Tetragonal Au4Pd4Ge from first principles

This crystal was derived from Au4Ag4Sn (I4/mmm) by replacing Sn by Ge, then replacing Ag by Pd.

Our DFT code relaxed the cell in r2SCAN, with our DFT code's soft PAW datasets, plane waves to 500 eV, Gaussian smearing of 0.1 eV. A copy was also relaxed with the hybrid HSE06 (our DFT code), PBEsol (our DFT code) and the machine-learned potential MACE-MPA-0.

Computing times, on virtual CPUs of a shared AMD EPYC server
Method | k-points | One run
r2SCAN (our DFT code) | 9×9×9 | 92 s on 1 CPU
PBEsol (our DFT code) | 9×9×9 | 50 s on 1 CPU
r2SCAN+SOC (our DFT code) | 9×9×9 | 74 s on 4 CPUs
OFR2 (VASP) | 9×9×9 | not given
HSE06 (our DFT code) | 9×9×9 | 48 s on 16 CPUs
HSE12s (our DFT code) | 9×9×9 | 54 s on 16 CPUs
MACE-MPA-0 | n/a | under 1 s on 1 CPU
One run is the wall time to compute the 9-atom cell from scratch, at fixed geometry with those k-points, plus any analysis of its bands, orbitals and charges, which differs between methods.

HSE06 tends to make a metal's bands too wide and its moments too large, so a GGA is often nearer to measurement. The density of states is a broadened average over interpolated bands, and can be 20% or more from the value at the Fermi level itself.

The crystal is tetragonal (I4/mmm). Its primitive cell in fractional coordinates:
a, b, c = 6.228, 6.228, 6.228 Å; α, β, γ = 96.73°, 96.73°, 139.95°
Pd 0 0.323 0.323
Pd 0 0.677 0.677
Pd 0.323 0 0.323
Pd 0.677 0 0.677
Ge 0 0 0
Au 0.3316 0.3316 0.6632
Au 0.6684 0.6684 0.3368
Au 0.3316 0.6684 0
Au 0.6684 0.3316 0

At 0 K, PBEsol finds no imaginary vibration at the zone centre.

Property | r2SCAN | HSE06 | PBEsol | MACE-MPA-0
Formation energy (eV/atom) | −0.115 | −0.184 | −0.138 | −0.115
Volume per atom (Å³) | 16.23 | 16.30 | 15.77 | 16.67
Bulk modulus (GPa) | 150 | n/a | 174 | 129
Density of states at E_F (states/eV per atom) | 0.37 | 0.29 | 0.41 | n/a
Shear modulus (GPa) | 30 | n/a | 37 | 27
Debye temperature from elasticity (K) | 192 | n/a | 212 | 182
Highest phonon at Γ (cm⁻¹) | n/a | n/a | 186 | 162

It has no band gap in r2SCAN. It has none in HSE06 or HSE12s either.